Relaxed structures: InGaO3

In InGaO3, every In atom was replaced by Al, Sc, Gd or Lu. Each began in the structure of InGaO3, and the atoms and the lattice relaxed within its symmetry.

InGaO3 (C2/m), relaxed in PBE (VASP):
{"group": "C2/m", "cell": {"a": 13.207, "b": 3.268, "c": 6.093, "beta": 101.8}, "sites": [["Ga", "4i", 0.0903, 0, 0.7934], ["In", "4i", 0.1529, 0.5, 0.3125], ["O", "4i", 0.0164, 0.5, 0.747], ["O", "4i", 0.1583, 0, 0.0906], ["O", "4i", 0.1716, 0, 0.5701]]}

LuGaO3 (C2/m), relaxed in PBE (VASP):
{"group": "C2/m", "cell": {"a": 13.23, "b": 3.313, "c": 6.12, "beta": 101.18}, "sites": [["Ga", "4i", 0.0921, 0, 0.793], ["Lu", "4i", 0.1512, 0.5, 0.312], ["O", "4i", 0.0184, 0.5, 0.7461], ["O", "4i", 0.1536, 0, 0.0906], ["O", "4i", 0.1732, 0, 0.572]]}

LuGaO3 (C2/m), held on the lattice of InGaO3, relaxed in PBE (VASP):
{"group": "C2/m", "cell": {"a": 13.206, "b": 3.268, "c": 6.093, "beta": 101.8}, "sites": [["Ga", "4i", 0.0919, 0, 0.7891], ["Lu", "4i", 0.1522, 0.5, 0.3084], ["O", "4i", 0.0169, 0.5, 0.7454], ["O", "4i", 0.1561, 0, 0.0865], ["O", "4i", 0.1728, 0, 0.5699]]}
